Computed properties of MgZnAl (F-43m)

MgZnAl was derived from MgZnGa (F-43m) by replacing Ga by Al.

Method
Our DFT code relaxed the cell in r2SCAN, with our DFT code's soft PAW datasets, plane waves to 500 eV, Gaussian smearing of 0.1 eV. A copy was also relaxed with the hybrid HSE06 (our DFT code).

Computing times, on virtual CPUs of a shared Intel Xeon server
Method | k-points | One run
r2SCAN (our DFT code) | 12×12×12 | 27 s on 1 CPU
r2SCAN+rVV10 (VASP) | 12×12×12 | not given
HSE06 (our DFT code) | 10×10×10 | 42 s on 4 CPUs
One run is the wall time to compute the 3-atom cell from scratch, at fixed geometry with those k-points, plus any analysis of its bands, orbitals and charges, which differs between methods.

The plasma energy is the unscreened one, from the bands' slopes on the Fermi surface, which was sampled on a fine grid of its own, and not on the k-mesh. It is not the plasmon's energy, which is shifted by transitions between bands. Among metals that have been measured, Drude fits to optical data mostly come within 10% of such values for simple and noble metals. They are up to about 40% lower for transition metals and their compounds, and lower still for strongly correlated ones. The resistivity is only the part that phonons cause in a perfect, ordered crystal, by the Boltzmann equation with harmonic phonons and no thermal expansion. In tests, half of 74 compounds measured 1.1 to 2 times r2SCAN's value, or 1.2 to 2.1 times PBEsol's, in part from their defects. A quarter measured more, carbides often several times as much, and a few about a third less than was computed. HSE06 tends to make a metal's bands too wide and its moments too large, so a GGA is often nearer to measurement.

Structure
The crystal is cubic, F-43m (No. 216), with a = 6.128 Å. Its sites are Mg 4a (0, 0, 0); Zn 4c (1/4, 1/4, 1/4); Al 4b (0, 0, 1/2).

Properties
Property | r2SCAN | HSE06
Formation energy (eV/atom) | −0.010 | 0.033
Volume per atom (Å³) | 19.18 | 19.68
Resistivity from phonons at 300 K (mean over directions), in μΩ cm | 5.8 | n/a
Drude plasma energy (mean over directions), in eV | 7.33 | n/a

It has no band gap in r2SCAN, and the states at the Fermi level are mainly Al p. It has none in HSE06 either. GAM in the program VASP disagrees on the formation energy, giving 0.581 eV/atom.

Stability
At 0 K, r2SCAN finds no imaginary vibration in a supercell of 192 atoms.